Hexagonal W2TiO6 from first principles

W2TiO6 was modelled from W2MoS6 (P-6m2) by replacing Mo by Ti, then replacing S by O.

How was it computed?
We optimised the atoms and lattice with plane-wave r2SCAN+rVV10 in our DFT code, keeping the symmetry. For comparison we relaxed it with rVV10 (our DFT code).

Computing times, on virtual CPUs of a shared AMD EPYC server
Method | k-points | One run
r2SCAN+rVV10 (our DFT code) | 14×14×2 | 50 s on 1 CPU
r2SCAN+rVV10 (VASP) | 14×14×2 | not given
rVV10 (our DFT code) | 14×14×2 | 26 s on 1 CPU
MS1 (VASP) | 14×14×2 | not given
LAK (VASP) | 14×14×2 | not given
HSE06 (our DFT code) | 13×13×2 | 46 s on 4 CPUs
One run is the wall time to compute the 9-atom cell from scratch, at fixed geometry with those k-points, plus any analysis of its bands, orbitals and charges, which differs between methods.

A machine-learned potential finds that this structure, once disturbed, distorts and gains at least 138 meV per atom. The density of states is a broadened average over interpolated bands, and can be 20% or more from the value at the Fermi level itself.

Where are the atoms?
The crystal is hexagonal (P-6m2). Its primitive cell in POSCAR format:
W2TiO6
1.0
2.8248 0 0
-1.4124 2.4464 0
0 0 15.0834
O Ti W
6 1 2
Direct
0 0 0.0745
0 0 0.9255
0.3333 0.6667 0.2414
0.3333 0.6667 0.7587
0.3333 0.6667 0.4029
0.3333 0.6667 0.5971
0.3333 0.6667 0
0 0 0.3219
0 0 0.6781

What is known of its stability?
At 0 K, rVV10 finds it unstable, with imaginary vibration at the zone centre (down to 231i cm⁻¹).

What does the calculation predict?
Property | r2SCAN+rVV10 | rVV10
Formation energy (eV/atom) | −2.293 | −2.210
Volume per atom (Å³) | 11.58 | 11.94
Density of states at E_F (states/eV per atom) | 0.20 | 0.22
Highest phonon at Γ (cm⁻¹) | n/a | 714

It has no band gap in r2SCAN+rVV10, and the states at the Fermi level are mainly Ti d. It has none in HSE06 either.